Relaxed structures: Ge2Sb2SeTe4

Biaxial strain was applied to Ge2Sb2SeTe4 in the (001) plane. Positive strain is tensile. Indices refer to the conventional cell of the ordered crystal (Cm). The atoms and the rest of the lattice relaxed, so that the only stress is the imposed one.

Ge2Sb2SeTe4 (Cm), -1.6% biaxial strain in the (001) plane, relaxed in PBEsol (GPAW):
{"group": "Cm", "cell": {"a": 12.932, "b": 5.843, "c": 9.287, "beta": 133.72}, "sites": [["Ge", "2a", 0.0857, 0, 0.3588], ["Ge", "2a", 0.4882, 0, 0.9814], ["Sb", "2a", 0.1951, 0.5, 0.8009], ["Sb", "2a", 0.3052, 0, 0.2006], ["Se", "2a", 0.008, 0, 0.022], ["Te", "2a", 0.1106, 0.5, 0.4056], ["Te", "2a", 0.1996, 0, 0.7961], ["Te", "2a", 0.3071, 0.5, 0.2205], ["Te", "2a", 0.4005, 0, 0.6141]]}

Ge2Sb2SeTe4 (Cm), -0.8% biaxial strain in the (001) plane, relaxed in PBEsol (GPAW):
{"group": "Cm", "cell": {"a": 13.043, "b": 5.89, "c": 9.331, "beta": 134.22}, "sites": [["Ge", "2a", 0.0109, 0.5, 0.0179], ["Ge", "2a", 0.414, 0.5, 0.6418], ["Sb", "2a", 0.1954, 0.5, 0.8003], ["Sb", "2a", 0.3055, 0, 0.199], ["Se", "2a", 0.4927, 0.5, 0.9785], ["Te", "2a", 0.0994, 0.5, 0.3857], ["Te", "2a", 0.1921, 0, 0.779], ["Te", "2a", 0.2991, 0.5, 0.2032], ["Te", "2a", 0.3909, 0, 0.5946]]}

Ge2Sb2SeTe4 (Cm), +0.8% biaxial strain in the (001) plane, relaxed in PBEsol (GPAW):
{"group": "Cm", "cell": {"a": 13.253, "b": 5.985, "c": 9.347, "beta": 134.73}, "sites": [["Ge", "2a", 0.2705, 0, 0.3573], ["Ge", "2a", 0.4928, 0, 0.9828], ["Sb", "2a", 0.108, 0, 0.8021], ["Sb", "2a", 0.3943, 0.5, 0.1987], ["Se", "2a", 0.0147, 0, 0.0204], ["Te", "2a", 0.0951, 0.5, 0.7978], ["Te", "2a", 0.2136, 0, 0.6146], ["Te", "2a", 0.2989, 0.5, 0.4049], ["Te", "2a", 0.4122, 0, 0.2215]]}

Ge2Sb2SeTe4 (Cm), +1.6% biaxial strain in the (001) plane, relaxed in PBEsol (GPAW):
{"group": "Cm", "cell": {"a": 13.236, "b": 6.033, "c": 9.344, "beta": 134.38}, "sites": [["Ge", "2a", 0.2695, 0, 0.1821], ["Ge", "2a", 0.4925, 0, 0.0023], ["Sb", "2a", 0.1088, 0, 0.4143], ["Sb", "2a", 0.3935, 0.5, 0.5888], ["Se", "2a", 0.0152, 0, 0.0108], ["Te", "2a", 0.0949, 0.5, 0.3918], ["Te", "2a", 0.2136, 0, 0.8125], ["Te", "2a", 0.3001, 0.5, 0.1955], ["Te", "2a", 0.4118, 0, 0.602]]}

Ge2Sb2SeTe4 (Cm), +1.6% biaxial strain in the (001) plane, other dimensions held, relaxed in PBEsol (GPAW):
{"group": "Cm", "cell": {"a": 13.327, "b": 6.033, "c": 9.421, "beta": 134.85}, "sites": [["Ge", "2a", 0.0073, 0.5, 0.9983], ["Ge", "2a", 0.2302, 0.5, 0.8154], ["Sb", "2a", 0.1057, 0, 0.4094], ["Sb", "2a", 0.3915, 0.5, 0.5826], ["Se", "2a", 0.485, 0.5, 0.9917], ["Te", "2a", 0.0891, 0.5, 0.3994], ["Te", "2a", 0.1996, 0, 0.8028], ["Te", "2a", 0.2861, 0.5, 0.1882], ["Te", "2a", 0.4056, 0, 0.6123]]}
